Relaxed structures: InGa3Al2N6

In InGa3Al2N6, one N atom in 18 (next to 1 Al and 3 Ga) was replaced by C, O or P. All runs used one cell of 36 atoms, in which the atoms and the lattice relaxed.

C substituting for N (next to 1 Al and 3 Ga) in InGa3Al2N6 (P31m), 1 in 18, spin-polarized, relaxed in r2SCAN:
{"group": "R3", "cell": {"a": 9.655, "c": 15.684}, "sites": [["Al", "3a", 0, 0, 0.001], ["Al", "3a", 0, 0, 0.3386], ["Al", "3a", 0, 0, 0.6679], ["Al", "9b", 0, 0.667, 0.3345], ["C", "3a", 0, 0, 0.2133], ["Ga", "9b", 0.2184, 0.1145, 0.8327], ["Ga", "9b", 0.2185, 0.7715, 0.1677], ["Ga", "9b", 0.219, 0.7717, 0.8313], ["In", "9b", 0.0022, 0.3351, 0.0013], ["N", "3a", 0, 0, 0.5463], ["N", "3a", 0, 0, 0.8786], ["N", "9b", 0.0008, 0.6667, 0.5458], ["N", "9b", 0.0015, 0.3338, 0.5292], ["N", "9b", 0.209, 0.7542, 0.0441], ["N", "9b", 0.2106, 0.756, 0.7066], ["N", "9b", 0.2106, 0.1227, 0.7082]]}

C substituting for N (next to 1 Al and 3 Ga) in InGa3Al2N6 (P31m), 1 in 18, spin-polarized, relaxed in PBEsol:
{"group": "R3", "cell": {"a": 9.65, "c": 15.702}, "sites": [["Al", "3a", 0, 0, 0.0048], ["Al", "3a", 0, 0, 0.3345], ["Al", "3a", 0, 0, 0.6677], ["Al", "9b", 0, 0.6671, 0.001], ["C", "3a", 0, 0, 0.8797], ["Ga", "9b", 0.2185, 0.1144, 0.4994], ["Ga", "9b", 0.2187, 0.7718, 0.8343], ["Ga", "9b", 0.2189, 0.114, 0.8314], ["In", "9b", 0.0023, 0.335, 0.6676], ["N", "3a", 0, 0, 0.2128], ["N", "3a", 0, 0, 0.5452], ["N", "9b", 0.0008, 0.6667, 0.2123], ["N", "9b", 0.0015, 0.3339, 0.1962], ["N", "9b", 0.2094, 0.7551, 0.711], ["N", "9b", 0.2109, 0.7568, 0.3734], ["N", "9b", 0.211, 0.1223, 0.375]]}

O substituting for N (next to 1 Al and 3 Ga) in InGa3Al2N6 (P31m), 1 in 18, relaxed in r2SCAN:
{"group": "R3", "cell": {"a": 9.686, "c": 15.629}, "sites": [["Al", "3a", 0, 0, 0.0014], ["Al", "3a", 0, 0, 0.3369], ["Al", "3a", 0, 0, 0.6677], ["Al", "9b", 0.0004, 0.6671, 0.3346], ["Ga", "9b", 0.2139, 0.7753, 0.832], ["Ga", "9b", 0.2184, 0.1144, 0.4996], ["Ga", "9b", 0.2185, 0.1137, 0.8333], ["In", "9b", 0.0005, 0.3337, 0.3353], ["N", "3a", 0, 0, 0.5454], ["N", "3a", 0, 0, 0.8795], ["N", "9b", 0.0002, 0.3343, 0.8622], ["N", "9b", 0.0005, 0.6668, 0.2126], ["N", "9b", 0.2093, 0.1235, 0.0424], ["N", "9b", 0.2097, 0.1232, 0.3741], ["N", "9b", 0.2098, 0.1235, 0.7084], ["O", "3a", 0, 0, 0.2155]]}

O substituting for N (next to 1 Al and 3 Ga) in InGa3Al2N6 (P31m), 1 in 18, relaxed in PBEsol:
{"group": "R3", "cell": {"a": 9.682, "c": 15.649}, "sites": [["Al", "3a", 0, 0, 0.0012], ["Al", "3a", 0, 0, 0.3369], ["Al", "3a", 0, 0, 0.6676], ["Al", "9b", 0.0004, 0.667, 0.3345], ["Ga", "9b", 0.2141, 0.7755, 0.832], ["Ga", "9b", 0.2185, 0.1143, 0.4996], ["Ga", "9b", 0.2186, 0.1136, 0.8333], ["In", "9b", 0.0005, 0.3337, 0.335], ["N", "3a", 0, 0, 0.5452], ["N", "3a", 0, 0, 0.8793], ["N", "9b", 0.0001, 0.3342, 0.8626], ["N", "9b", 0.0005, 0.6668, 0.2124], ["N", "9b", 0.2097, 0.1229, 0.0424], ["N", "9b", 0.2102, 0.123, 0.7086], ["N", "9b", 0.2103, 0.1227, 0.3743], ["O", "3a", 0, 0, 0.2153]]}

P substituting for N (next to 1 Al and 3 Ga) in InGa3Al2N6 (P31m), 1 in 18, relaxed in r2SCAN:
{"group": "R3", "cell": {"a": 9.744, "c": 15.832}, "sites": [["Al", "3a", 0, 0, 0.0008], ["Al", "3a", 0, 0, 0.3569], ["Al", "3a", 0, 0, 0.6672], ["Al", "9b", 0, 0.6667, 0.6669], ["Ga", "9b", 0.2081, 0.7831, 0.8262], ["Ga", "9b", 0.2164, 0.7733, 0.1702], ["Ga", "9b", 0.2187, 0.1144, 0.8325], ["In", "9b", 0.005, 0.3376, 0.9997], ["N", "3a", 0, 0, 0.5454], ["N", "3a", 0, 0, 0.8779], ["N", "9b", 0.0048, 0.6687, 0.5458], ["N", "9b", 0.0061, 0.3352, 0.5289], ["N", "9b", 0.206, 0.7551, 0.0478], ["N", "9b", 0.2106, 0.7549, 0.3738], ["N", "9b", 0.2109, 0.7588, 0.7038], ["P", "3a", 0, 0, 0.2147]]}

P substituting for N (next to 1 Al and 3 Ga) in InGa3Al2N6 (P31m), 1 in 18, relaxed in PBEsol:
{"group": "R3", "cell": {"a": 9.74, "c": 15.841}, "sites": [["Al", "3a", 0, 0, 0.0241], ["Al", "3a", 0, 0, 0.3338], ["Al", "3a", 0, 0, 0.6676], ["Al", "9b", 0.0001, 0.6668, 0.0001], ["Ga", "9b", 0.2082, 0.7832, 0.4927], ["Ga", "9b", 0.2164, 0.7737, 0.8369], ["Ga", "9b", 0.2187, 0.1143, 0.4991], ["In", "9b", 0.0051, 0.3377, 0.6661], ["N", "3a", 0, 0, 0.2117], ["N", "3a", 0, 0, 0.5444], ["N", "9b", 0.0048, 0.6687, 0.2123], ["N", "9b", 0.006, 0.3352, 0.1959], ["N", "9b", 0.2062, 0.756, 0.7146], ["N", "9b", 0.211, 0.7557, 0.0405], ["N", "9b", 0.2113, 0.7595, 0.3705], ["P", "3a", 0, 0, 0.8817]]}
